Zn2BTaAs4 (I-4)

This crystal was derived from Zn2BVAs4 (I-4; itself made from BeGeAs2 by substitution) by replacing V by Ta.

How was it computed?
We optimised the atoms and lattice with plane-wave PBEsol in GPAW, keeping the symmetry. We then ran SCAN (GPAW) on the result. For comparison we relaxed it with the machine-learned potential PET-MAD-S 1.6.

Computing times, on virtual CPUs of a shared server
Method | k-points | One run
PBEsol (GPAW) | 7×7×7 | 6.2 min on 2 CPUs
SCAN (GPAW) | 7×7×7 | 20 min on 2 CPUs
PET-MAD-S 1.6 | n/a | under 1 s on 1 CPU
One run is the wall time to compute the 8-atom cell from scratch, at fixed geometry with those k-points, plus any analysis of its bands, orbitals and charges, which differs between methods.

What does the calculation predict?
Band gap (eV): PBEsol gives 0.07, SCAN gives 0.29
Formation energy (eV/atom): PBEsol gives 0.113, PET-MAD-S 1.6 gives −0.026
Volume per atom (Å³): PBEsol gives 20.31, PET-MAD-S 1.6 gives 20.66
Bulk modulus (GPa): PET-MAD-S 1.6 gives 78

What is known of its stability?
At 0 K, PET-MAD-S 1.6 finds no imaginary vibration in a supercell of 64 atoms. In PBEsol it is unstable against its elements.

Where are the atoms?
data_Zn2BTaAs4
_symmetry_space_group_name_H-M 'I-4'
_symmetry_Int_Tables_number 82
_cell_length_a 5.423
_cell_length_b 5.423
_cell_length_c 11.054
_cell_angle_alpha 90
_cell_angle_beta 90
_cell_angle_gamma 90
loop_
_atom_site_label
_atom_site_fract_x
_atom_site_fract_y
_atom_site_fract_z
B1 0 0.5 0.25
Ta1 0 0 0.5
Zn1 0.5 0 0.25
Zn2 0 0 0
As1 0.2183 0.2806 0.1383

Ta has 4 As at 2.47 Å; Zn has 4 As at 2.46 to 2.48 Å; B has 4 As at 2.08 Å.